Relaxed structures: WMo

The outermost plane of Mo on both faces of a (100) film of WMo was replaced by Nb, Ru or Ta. The film has 10 atoms in its cell. They relaxed, at the in-plane lattice that an earlier step gave it.

A (100) film of WMo, about 8 Å thick, relaxed in PBEsol (VASP):
10
Lattice="3.1423 0 0 0 6.2827 0 0 0 19.2817" pbc="T T F"
W 1.571 0.674 6.633
Mo 1.571 4.106 6.602
Mo 0 2.332 8.002
W 0 5.467 8.101
W 1.571 0.818 9.641
Mo 1.571 3.87 9.641
W 0 5.467 11.18
Mo 0 2.332 11.28
W 1.571 0.674 12.649
Mo 1.571 4.106 12.68

A (100) film of WMo, about 8 Å thick, relaxed in LDA (our DFT code):
10
Lattice="3.1423 0 0 0 6.2827 0 0 0 19.2817" pbc="T T F"
Mo 1.571 4.104 6.647
W 1.571 0.68 6.679
Mo 0 2.33 8.019
W 0 5.466 8.115
W 1.571 0.815 9.641
Mo 1.571 3.868 9.641
W 0 5.466 11.167
Mo 0 2.33 11.262
W 1.571 0.68 12.603
Mo 1.571 4.104 12.635

A (100) film of WMo, about 8 Å thick, relaxed in r2SCAN (our DFT code):
10
Lattice="3.1423 0 0 0 6.2827 0 0 0 19.2817" pbc="T T F"
W 1.571 0.649 6.606
Mo 1.571 4.147 6.561
Mo 0 2.324 7.987
W 0 5.462 8.097
W 1.571 0.815 9.641
Mo 1.571 3.867 9.641
W 0 5.462 11.185
Mo 0 2.324 11.294
W 1.571 0.649 12.676
Mo 1.571 4.147 12.721

A (100) film of WMo, about 8 Å thick, with Nb for the outermost Mo, relaxed in PBEsol (VASP):
10
Lattice="3.1423 0 0 0 6.2827 0 0 0 19.0716" pbc="T T F"
Nb 1.571 4.081 6.369
W 1.571 0.643 6.525
Mo 0 2.351 7.905
W 0 5.493 8.001
W 1.571 0.83 9.536
Mo 1.571 3.877 9.536
W 0 5.493 11.071
Mo 0 2.351 11.167
W 1.571 0.643 12.546
Nb 1.571 4.081 12.703

A (100) film of WMo, about 8 Å thick, with Nb for the outermost Mo, relaxed in LDA (our DFT code):
10
Lattice="3.1423 0 0 0 6.2827 0 0 0 19.0716" pbc="T T F"
Nb 1.571 4.08 6.413
W 1.571 0.647 6.567
Mo 0 2.35 7.923
W 0 5.494 8.014
W 1.571 0.829 9.536
Mo 1.571 3.876 9.536
Mo 0 2.35 11.149
W 0 5.494 11.058
W 1.571 0.647 12.504
Nb 1.571 4.08 12.658

A (100) film of WMo, about 8 Å thick, with Nb for the outermost Mo, relaxed in r2SCAN (our DFT code):
10
Lattice="3.1423 0 0 0 6.2827 0 0 0 19.0716" pbc="T T F"
Nb 1.571 4.101 6.329
W 1.571 0.623 6.502
Mo 0 2.349 7.891
W 0 5.496 7.995
W 1.571 0.833 9.536
Mo 1.571 3.875 9.536
W 0 5.496 11.077
Mo 0 2.349 11.18
W 1.571 0.623 12.57
Nb 1.571 4.101 12.742

A (100) film of WMo, about 8 Å thick, with Ru for the outermost Mo, relaxed in PBEsol (VASP):
10
Lattice="3.1423 0 0 0 6.2827 0 0 0 19.0716" pbc="T T F"
W 1.571 0.795 6.565
Ru 1.571 3.943 6.623
Mo 0 2.328 7.929
W 0 5.502 7.94
W 1.571 0.789 9.536
Mo 1.571 3.923 9.536
Mo 0 2.328 11.143
W 0 5.502 11.132
Ru 1.571 3.943 12.448
W 1.571 0.795 12.507

A (100) film of WMo, about 8 Å thick, with Ru for the outermost Mo, relaxed in LDA (our DFT code):
10
Lattice="3.1423 0 0 0 6.2827 0 0 0 19.0716" pbc="T T F"
W 1.571 0.795 6.609
Ru 1.571 3.945 6.672
Mo 0 2.324 7.945
W 0 5.503 7.955
W 1.571 0.787 9.536
Mo 1.571 3.924 9.536
Mo 0 2.324 11.126
W 0 5.503 11.117
Ru 1.571 3.945 12.4
W 1.571 0.795 12.463

A (100) film of WMo, about 8 Å thick, with Ru for the outermost Mo, relaxed in r2SCAN (our DFT code):
10
Lattice="3.1423 0 0 0 6.2827 0 0 0 19.0716" pbc="T T F"
W 1.571 0.789 6.545
Ru 1.571 3.952 6.598
Mo 0 2.324 7.913
W 0 5.501 7.929
W 1.571 0.789 9.536
Mo 1.571 3.925 9.536
W 0 5.501 11.143
Mo 0 2.324 11.159
W 1.571 0.789 12.527
Ru 1.571 3.952 12.474

A (100) film of WMo, about 8 Å thick, with Ta for the outermost Mo, relaxed in PBEsol (VASP):
10
Lattice="3.1423 0 0 0 6.2827 0 0 0 19.0716" pbc="T T F"
Ta 1.571 4.058 6.39
W 1.571 0.618 6.512
Mo 0 2.366 7.898
W 0 5.509 8.005
W 1.571 0.856 9.536
Mo 1.571 3.886 9.536
W 0 5.509 11.066
Mo 0 2.366 11.174
W 1.571 0.618 12.56
Ta 1.571 4.058 12.682

A (100) film of WMo, about 8 Å thick, with Ta for the outermost Mo, relaxed in LDA (our DFT code):
10
Lattice="3.1423 0 0 0 6.2827 0 0 0 19.0716" pbc="T T F"
Ta 1.571 4.053 6.443
W 1.571 0.62 6.554
Mo 0 2.368 7.915
W 0 5.512 8.019
W 1.571 0.858 9.536
Mo 1.571 3.883 9.536
W 0 5.512 11.053
Mo 0 2.368 11.157
W 1.571 0.62 12.517
Ta 1.571 4.053 12.629

A (100) film of WMo, about 8 Å thick, with Ta for the outermost Mo, relaxed in r2SCAN (our DFT code):
10
Lattice="3.1423 0 0 0 6.2827 0 0 0 19.0716" pbc="T T F"
Ta 1.571 4.081 6.36
W 1.571 0.588 6.484
Mo 0 2.366 7.882
W 0 5.512 8.003
W 1.571 0.863 9.536
Mo 1.571 3.886 9.536
W 0 5.512 11.069
Mo 0 2.366 11.189
W 1.571 0.588 12.588
Ta 1.571 4.081 12.712
